Tetragonal V2SeO6 from first principles

The starting structure is that of Cr2TeO6 (P42/mnm), with Cr replaced by V, and Te replaced by Se.

VASP relaxed the atoms and the lattice in PBE+U, with PBE PAW potentials (O, V_pv, Se), a 520 eV cutoff, Gaussian smearing of 0.05 eV, U = 3.25 eV on V d and 5×5×3 k-points along the computed cell's own vectors. r2SCAN was run once at that geometry, with no U, from the same starting spins. The spins are collinear and spin–orbit coupling is left out, so no moment has an orbital part. An atom's moment is the part within a sphere round it, so the atoms' moments needn't add up to the cell's. In a test, such moments on V to Ni lay typically 0.2 to 0.4 μB from measured ordered moments. In a test, a search of spin orders like the one below ended with antiparallel spins for three in four known antiferromagnets, and with parallel ones for seven in eight ferromagnets.

Computing times, on virtual CPUs of a shared Intel Xeon server
Method | k-points | Work | Runs | Total CPU time
PBE+U (VASP) | 5×5×3 | 1 cell of 18 atoms, relaxed | 5 | 78 min
r2SCAN (VASP) | 5×5×3 | 1 cell of 18 atoms, fixed geometry | 1 | 20 min
A total includes any relaxation, mostly from another method's geometry, and further runs for band edges, spin states, other properties or references, whose cells and meshes can differ.

A machine-learned potential finds that the relaxed structure, once disturbed, distorts and gains about 48 meV per atom or more. In a metal, r2SCAN tends to overstate moments. The PBE+U formation energy is against the pure elements, each relaxed by the same method but with no U on V. It includes the fitted corrections of Wang et al. (2021) that the Materials Project uses: −0.687 eV for each O and −1.700 eV for each V. In a test on known compounds, such values lay typically 0.05 eV per atom from measured enthalpies, and over 0.18 in one case of ten. It doesn't show whether the crystal is stable against other compounds.

Property | Method and value
Net spin moment of the 18-atom cell | PBE+U gives 4.00 μB, r2SCAN gives 4.00 μB
Formation energy | PBE+U gives −1.931 eV/atom
Volume | PBE+U gives 10.80 Å³ per atom

In PBE+U the state given has parallel spins, and no gap or one of under 0.1 eV. Its spins started with sizes of 3 μB on V. The crystal was first relaxed from a start with parallel spins, and two other patterns of signs were then tried at that geometry. The first state is the one given. The nearest other had antiparallel spins that cancel, and lay 19 meV per atom of V above it. An order that wasn't tried may lie lower. The relaxation kept the symmetry of the atoms and their starting spins. Any distortions of under 0.02 Å were then averaged out.

The crystal is tetragonal (P42/mnm). Its 18-atom cell in fractional coordinates:
a, b, c = 4.586, 4.586, 9.242 Å; α, β, γ = 90°, 90°, 90°
O 0.6899 0.3101 0
O 0.1899 0.1899 0.5
O 0.8101 0.8101 0.5
O 0.3101 0.6899 0
O 0.2975 0.7025 0.6714
O 0.7025 0.2975 0.6714
O 0.2975 0.7025 0.3286
O 0.2025 0.2025 0.1714
O 0.7975 0.7975 0.1714
O 0.7975 0.7975 0.8286
O 0.7025 0.2975 0.3286
O 0.2025 0.2025 0.8286
V 0 0 0.3347
V 0.5 0.5 0.1653
V 0.5 0.5 0.8347
V 0 0 0.6653
Se 0 0 0
Se 0.5 0.5 0.5

Spin moments in μB, in the same order of atoms:
PBE+U: −0.03 −0.03 −0.03 −0.03 −0.05 −0.05 −0.05 −0.05 −0.05 −0.05 −0.05 −0.05 1.08 1.08 1.08 1.08 0.03 0.03
r2SCAN: −0.04 −0.04 −0.04 −0.04 −0.08 −0.08 −0.08 −0.08 −0.08 −0.08 −0.08 −0.08 1.13 1.13 1.13 1.13 0.04 0.04